Relaxed structures: Ti9Cd3CN2

In Ti9Cd3CN2, every Ti atom was replaced by Mn, Ni or Hf. Each began in the structure of Ti9Cd3CN2, and the atoms and the lattice relaxed within its symmetry.

Mn9Cd3CN2 (P-3m1), spin-polarized, relaxed in PBEsol:
{"group": "P-3m1", "cell": {"a": 5.436, "c": 6.684}, "sites": [["C", "1b", 0, 0, 0.5], ["Cd", "1a", 0, 0, 0], ["Cd", "2d", "1/3", "2/3", 0.6624], ["Mn", "3e", 0, 0.5, 0], ["Mn", "6i", 0.1666, 0.3332, 0.3266], ["N", "2d", "1/3", "2/3", 0.1582]]}

Ni9Cd3CN2 (P-3m1), relaxed in PBEsol:
{"group": "P-3m1", "cell": {"a": 5.376, "c": 6.579}, "sites": [["C", "1b", 0, 0, 0.5], ["Cd", "1a", 0, 0, 0], ["Cd", "2d", "1/3", "2/3", 0.6655], ["N", "2d", "1/3", "2/3", 0.1624], ["Ni", "3e", 0, 0.5, 0], ["Ni", "6i", 0.1667, 0.3335, 0.3335]]}

Hf9Cd3CN2 (P-3m1), relaxed in PBEsol:
{"group": "P-3m1", "cell": {"a": 6.258, "c": 7.656}, "sites": [["C", "1b", 0, 0, 0.5], ["Cd", "1a", 0, 0, 0], ["Cd", "2d", "1/3", "2/3", 0.667], ["Hf", "3e", 0, 0.5, 0], ["Hf", "6i", 0.1671, 0.3342, 0.3329], ["N", "2d", "1/3", "2/3", 0.1649]]}

Hf9Cd3CN2 (P-3m1), held on the lattice of Ti9Cd3CN2, relaxed in r2SCAN:
{"group": "P-3m1", "cell": {"a": 5.921, "c": 7.243}, "sites": [["C", "1b", 0, 0, 0.5], ["Cd", "1a", 0, 0, 0], ["Cd", "2d", "1/3", "2/3", 0.6668], ["Hf", "3e", 0, 0.5, 0], ["Hf", "6i", 0.1671, 0.3342, 0.333], ["N", "2d", "1/3", "2/3", 0.1648]]}

Hf9Cd3CN2 (P-3m1), held on the lattice of Ti9Cd3CN2, relaxed in PBEsol:
{"group": "P-3m1", "cell": {"a": 5.876, "c": 7.189}, "sites": [["C", "1b", 0, 0, 0.5], ["Cd", "1a", 0, 0, 0], ["Cd", "2d", "1/3", "2/3", 0.6667], ["Hf", "3e", 0, 0.5, 0], ["Hf", "6i", 0.1672, 0.3344, 0.3329], ["N", "2d", "1/3", "2/3", 0.1648]]}
